Relaxed structures: Na2SeO4

Films of Na2SeO4 with (010) faces were cut to different thicknesses. Each has the bulk's composition, and bare surfaces. The in-plane lattice was held at the bulk's, and all atoms relaxed.

The (010) surface of Na2SeO4 (Fddd), 5.2 Å film, relaxed in r2SCAN (VASP):
14
Lattice="6.0853 0 0 -3.0426 6.2671 0 0 0 17.6176" pbc="T T F"
O 0.494 2.21 6.618
O 2.549 4.057 6.618
Na 0 0 7.076
Se 1.521 3.134 7.514
Na -1.521 3.134 8.156
O 2.457 2.179 8.517
O 0.586 4.089 8.517
O 5.15 0.955 9.1
O -2.107 5.312 9.1
Na 3.043 0 9.461
Se 0 0 10.104
Na 1.521 3.134 10.542
O 1.027 0.923 11
O 2.015 5.344 11

The (010) surface of Na2SeO4 (Fddd), 5.2 Å film, relaxed in PBE (VASP):
14
Lattice="6.2003 0 0 -3.1001 6.3919 0 0 0 17.6176" pbc="T T F"
O 0.537 2.231 6.566
O 2.563 4.161 6.566
Na 0 0 7.062
Se 1.55 3.196 7.474
Na -1.55 3.196 8.175
O 2.524 2.256 8.495
O 0.576 4.136 8.495
O 5.227 0.94 9.123
O -2.127 5.452 9.123
Na 3.1 0 9.442
Se 0 0 10.144
Na 1.55 3.196 10.556
O 1.013 0.965 11.051
O 2.087 5.427 11.051

The (010) surface of Na2SeO4 (Fddd), 7.8 Å film, relaxed in r2SCAN (VASP):
21
Lattice="6.0853 0 0 -3.0426 6.2671 0 0 0 20.2054" pbc="T T F"
O 0.755 2.02 6.61
O 2.288 4.248 6.61
Na 0 0 6.983
Se 1.521 3.134 7.535
Na 3.043 0 8.484
O 2.571 2.318 8.554
O 0.472 3.95 8.554
O 5.117 0.896 9.104
O -2.075 5.371 9.104
Na -1.521 3.134 9.447
Se 0 0 10.103
Na 1.521 3.134 10.758
O 0.968 0.896 11.102
O 2.075 5.371 11.102
Na 3.043 0 11.721
O 3.515 2.318 11.652
O -0.472 3.95 11.652
Se -1.521 3.134 12.671
Na 0 0 13.223
O -0.755 2.02 13.595
O 3.798 4.248 13.595

The (010) surface of Na2SeO4 (Fddd), 7.8 Å film, relaxed in PBE (VASP):
21
Lattice="6.2003 0 0 -3.1001 6.3919 0 0 0 20.2054" pbc="T T F"
O 0.786 2.056 6.53
O 2.314 4.335 6.53
Na 0 0 6.92
Se 1.55 3.196 7.466
Na 3.1 0 8.441
O 2.624 2.376 8.496
O 0.476 4.016 8.496
O 5.215 0.905 9.091
O -2.115 5.487 9.091
Na -1.55 3.196 9.413
Se 0 0 10.103
Na 1.55 3.196 10.793
O 0.985 0.905 11.114
O 2.115 5.487 11.114
O 3.576 2.376 11.709
O -0.476 4.016 11.709
Na 3.1 0 11.765
Se -1.55 3.196 12.739
Na 0 0 13.285
O -0.786 2.056 13.676
O 3.886 4.335 13.676

The (010) surface of Na2SeO4 (Fddd), 10.4 Å film, relaxed in r2SCAN (VASP):
28
Lattice="6.0853 0 0 -3.0426 6.2671 0 0 0 22.7932" pbc="T T F"
O 0.688 2.057 6.6
O 2.354 4.21 6.6
Na 0 0 7.048
Se 1.521 3.134 7.506
O 2.538 2.287 8.539
O 0.505 3.98 8.539
Na 3.043 0 8.773
O 5.14 0.908 9.166
O -2.097 5.36 9.166
Na -1.521 3.134 9.264
Se 0 0 10.181
Na 1.521 3.134 10.596
O 0.972 0.916 11.155
O 2.07 5.351 11.155
O 3.592 2.217 11.638
O -0.549 4.05 11.638
Na 3.043 0 12.197
Se -1.521 3.134 12.613
Na 0 0 13.529
O -0.576 2.226 13.627
O 3.618 4.041 13.627
Na 1.521 3.134 14.02
O 2.026 0.847 14.254
O 1.016 5.42 14.254
Se 3.043 0 15.288
Na -1.521 3.134 15.746
O 3.876 1.077 16.193
O -0.833 5.19 16.193

The (010) surface of Na2SeO4 (Fddd), 10.4 Å film, relaxed in PBE (VASP):
28
Lattice="6.2003 0 0 -3.1001 6.3919 0 0 0 22.7932" pbc="T T F"
O 0.713 2.098 6.471
O 2.387 4.294 6.471
Na 0 0 6.94
Se 1.55 3.196 7.39
O 2.588 2.344 8.436
O 0.512 4.048 8.436
Na 3.1 0 8.707
O 5.232 0.911 9.104
Na -1.55 3.196 9.144
O -2.131 5.481 9.104
Se 0 0 10.134
Na 1.55 3.196 10.55
O 0.981 0.938 11.114
O 2.119 5.454 11.114
O 3.669 2.258 11.679
O -0.569 4.134 11.679
Na 3.1 0 12.243
Se -1.55 3.196 12.659
Na 0 0 13.65
O -0.581 2.285 13.689
O 3.682 4.107 13.689
Na 1.55 3.196 14.086
O 2.062 0.852 14.357
O 1.038 5.54 14.357
Se 3.1 0 15.403
Na -1.55 3.196 15.853
O 3.937 1.098 16.322
O -0.837 5.294 16.322

The (010) surface of Na2SeO4 (Fddd), 12.9 Å film, relaxed in r2SCAN (VASP):
35
Lattice="6.0853 0 0 -3.0426 6.2671 0 0 0 25.381" pbc="T T F"
O 0.714 2.046 6.668
O 2.329 4.221 6.668
Na 0 0 7.035
Se 1.521 3.134 7.585
O 2.549 2.299 8.614
O 0.494 3.968 8.614
Na 3.043 0 8.725
O 5.132 0.905 9.153
O -2.089 5.362 9.153
Na -1.521 3.134 9.383
Se 0 0 10.157
Na 1.521 3.134 10.752
O 0.965 0.905 11.152
O 2.078 5.362 11.152
O 3.618 2.209 11.692
O -0.576 4.058 11.692
Na 3.043 0 12.107
Se -1.521 3.134 12.691
Na 0 0 13.274
O -0.576 2.209 13.689
O 3.618 4.058 13.689
O 2.078 0.905 14.229
O 0.965 5.362 14.229
Na 1.521 3.134 14.629
Se 3.043 0 15.224
Na -1.521 3.134 15.998
O 3.996 0.905 16.228
O -0.954 5.362 16.228
Na 0 0 16.656
O 0.494 2.299 16.767
O 2.549 3.968 16.767
Se 1.521 3.134 17.796
Na 3.043 0 18.346
O 2.329 2.046 18.713
O 0.714 4.221 18.713

The (010) surface of Na2SeO4 (Fddd), 12.9 Å film, relaxed in PBE (VASP):
35
Lattice="6.2003 0 0 -3.1001 6.3919 0 0 0 25.381" pbc="T T F"
O 0.752 2.078 6.506
O 2.348 4.314 6.506
Na 0 0 6.905
Se 1.55 3.196 7.436
O 2.606 2.364 8.478
O 0.495 4.028 8.478
Na 3.1 0 8.602
O 5.223 0.907 9.066
O -2.123 5.485 9.066
Na -1.55 3.196 9.269
Se 0 0 10.084
Na 1.55 3.196 10.675
O 0.972 0.925 11.09
O 2.128 5.467 11.09
O 3.69 2.257 11.682
O -0.59 4.135 11.682
Na 3.1 0 12.104
Se -1.55 3.196 12.691
Na 0 0 13.277
O -0.59 2.257 13.699
O 3.69 4.135 13.699
O 2.128 0.925 14.291
O 0.972 5.467 14.291
Na 1.55 3.196 14.706
Se 3.1 0 15.297
Na -1.55 3.196 16.112
O 4.077 0.907 16.315
O -0.977 5.485 16.315
Na 0 0 16.779
O 0.495 2.364 16.903
O 2.606 4.028 16.903
Se 1.55 3.196 17.945
Na 3.1 0 18.476
O 2.348 2.078 18.875
O 0.752 4.314 18.875
